Pd5Al3 (Cmmm)

Pd5Al3 was built from Ag5Al3 (Cmmm) by replacing Ag by Pd.

Method
We optimised the atoms and lattice with plane-wave PBEsol in our DFT code, keeping the symmetry. We then ran the hybrid HSE06 (our DFT code) on the result.

Computing times, on virtual CPUs of a shared AMD EPYC server
Method | k-points | One run
PBEsol (our DFT code) | 6×6×12 | 40 s on 1 CPU
r2SCAN (our DFT code) | 6×6×12 | 66 s on 1 CPU
MS1 (VASP) | 6×6×12 | not given
HSE06 (our DFT code) | 5×5×10 | 80 s on 4 CPUs
PBEsol+DMFT (w2dynamics) | 12×6×6 | not given
One run is the wall time to compute the 8-atom cell from scratch, at fixed geometry with those k-points, plus any analysis of its bands, orbitals and charges, which differs between methods. DMFT's k-points and times are for primitive cells, which can have fewer atoms, and one run covers its bands and all the iterations of its loop.

The resistivity is only the part that phonons cause in a perfect, ordered crystal, by the Boltzmann equation with harmonic phonons and no thermal expansion. In tests, half of 74 compounds measured 1.1 to 2 times r2SCAN's value, or 1.2 to 2.1 times PBEsol's, in part from their defects. A quarter measured more, carbides often several times as much, and a few about a third less than was computed. The mean over directions is the inverse of the mean conductivity, and is near a polycrystal's value. HSE06 tends to make a metal's bands too wide and its moments too large, so a GGA is often nearer to measurement. The density of states is a broadened average over interpolated bands, and can be 20% or more from the value at the Fermi level itself.

Structure
Orthorhombic, Cmmm (No. 65), with a = 6.936 Å, b = 11.289 Å, c = 2.885 Å
Al 2b (0, 1/2, 0), 4i (0, 0.2279, 0)
Pd 2a (0, 0, 0), 8q (0.283, 0.1293, 1/2)

Stability
At 0 K, PBEsol finds no imaginary vibration in a supercell of 128 atoms.

Properties
Formation energy (eV/atom): PBEsol gives −0.813
Volume per atom (Å³): PBEsol gives 14.12
Resistivity from phonons at 300 K (mean over directions), in μΩ cm: PBEsol gives 12.3
Bulk modulus (GPa): PBEsol gives 178
Density of states at E_F (states/eV per atom): PBEsol gives 0.38, HSE06 gives 0.28
Shear modulus (GPa): PBEsol gives 54

It has no band gap in PBEsol. It has none in HSE06 either. The machine-learned potential SevenNet-0 has no result, as it relaxes the parent to another structure. The force field EAM has no result, as it relaxes the parent to another structure. Dynamical mean-field theory (PBEsol+DMFT in w2dynamics; U = 5.1 eV and J = 0.7 eV on Pd d) describes the paramagnet at 600 K. Such results depend on U and J. The paramagnet is a Fermi liquid. It has a mass enhancement of 1.0 and no large unscreened d moment.

Experiment
A sample of this composition has been made, with a cell that fits Pbam (quoted by Materials Cloud (n.d.)).